Pb4ZnSe4Te (P3m1)

This crystal was modelled from Pb4SnSe4Te (R3m; itself made from Pb4SnS4Te by substitution) by replacing Sn by Zn.

Method
VASP relaxed the cell in PBEsol, with PBE PAW potentials (Zn, Se, Te, Pb_d), a 500 eV cutoff, Gaussian smearing of 0.02 eV. That geometry also served for the hybrid HSE06 (VASP). A copy was also relaxed with the machine-learned potential PET-OMAD-S.

Computing times, on virtual CPUs of a shared Intel Xeon server
Method | k-points | One run
PBEsol (VASP) | 6×6×6 | 5.6 min on 4 CPUs
HSE06 (VASP) | 3×3×3 | 12 min on 16 CPUs
PET-OMAD-S | n/a | under 1 s on 1 CPU
One run is the wall time to compute the 10-atom cell from scratch, at fixed geometry with those k-points, plus any analysis of its bands, orbitals and charges, which differs between methods.

An atom moved by 1.3 Å as the cell relaxed, so its bonds may not be those that it was built with. Spin-orbit coupling is left out of the properties listed below, though the crystal holds Pb and Te.

Properties
Property | Method and value
Band gap (eV) | PBEsol gives 0.89, HSE06 gives 1.37
Formation energy (eV/atom) | PBEsol gives −0.486, PET-OMAD-S gives −0.483
Volume per atom (Å³) | PBEsol gives 28.88, PET-OMAD-S gives 28.94
Bulk modulus (GPa) | PET-OMAD-S gives 41
Harmonic-mean electron mass (m_e) | PBEsol gives 0.217

In PBEsol the gap is indirect; the valence edge is mainly Se p and Pb s. The tight-binding model GFN1-xTB disagrees on the bulk modulus, giving 72 GPa.

Stability
At 0 K, PET-OMAD-S finds no imaginary vibration in a supercell of 40 atoms.

Structure
The crystal is trigonal (P3m1). Its primitive cell in fractional coordinates:
a, b, c = 4.313, 4.313, 17.925 Å; α, β, γ = 90°, 90°, 60°
Se 0.75 0.75 0.0937
Se 0.0833 0.0833 0.2934
Se 0.4167 0.4167 0.4934
Se 0.75 0.75 0.6898
Zn 0.75 0.75 0.823
Te 0.4166 0.4166 0.8784
Pb 0.0833 0.0833 0.0076
Pb 0.4167 0.4167 0.2067
Pb 0.75 0.75 0.4067
Pb 0.0834 0.0834 0.6072

Zn has 1 Se at 2.39 and 3 Te at 2.68 Å.